Mg2HgCo3O6 (P3m1)

This crystal was derived from Mg2CdZn3O6 (P3m1; itself made from MgZn2O3 by substitution) by replacing Zn by Co, then replacing Cd by Hg.

How was it computed?
PBE: plane-wave DFT (VASP), gave the structure
CHGNet 0.3.0: machine-learned potential, relaxed for itself

Computing times, on virtual CPUs of a shared server
Method | k-points | One run
PBE (VASP) | 12×12×2 | 3.8 min on 8 CPUs
CHGNet 0.3.0 | n/a | under 1 s on 1 CPU
One run is the wall time to compute the 12-atom cell from scratch, at fixed geometry with those k-points, plus any analysis of its bands, orbitals and charges, which differs between methods.

An atom moved by 0.9 Å as the cell relaxed, so its bonds may not be those that it was built with. A machine-learned potential finds that this structure, once disturbed, distorts and gains at least 47 meV per atom. PBE often misses the gap of magnetic compounds like this one. The density of states is a broadened average over interpolated bands, and can be 20% or more from the value at the Fermi level itself. The spins were started parallel, and another order may lie lower.

Where are the atoms?
The crystal is trigonal (P3m1). Its primitive cell in extended XYZ format, in Å:
12
Lattice="0 -2.5717 1.4848 0 2.5717 1.4848 -16.8365 0 0" pbc="T T T"
O -15.382 -0.857 1.485
O -10.355 0 0
O -12.838 0.857 1.485
O -7.953 -0.857 1.485
O -0.935 0 0
O -2.956 0.857 1.485
Mg -16.515 0.857 1.485
Mg -8.904 0.857 1.485
Co -11.493 -0.857 1.485
Co -14.038 0 0
Co -2.093 -0.857 1.485
Hg -5.976 0 0

What does the calculation predict?
Method | Formation energy (eV/atom) | Spin moment per atom (μB) | Volume per atom (Å³) | Density of states within 0.4 eV of E_F (states/eV per atom)
PBE | −1.250 | 0.52 | 10.71 | 0.57
CHGNet 0.3.0 | n/a | n/a | 10.91 | n/a

It has no band gap in PBE, and the states at the Fermi level are mainly Co d.

What is known of its stability?
At 0 K, CHGNet 0.3.0 finds it unstable, with imaginary vibration at the zone centre (down to 58i cm⁻¹).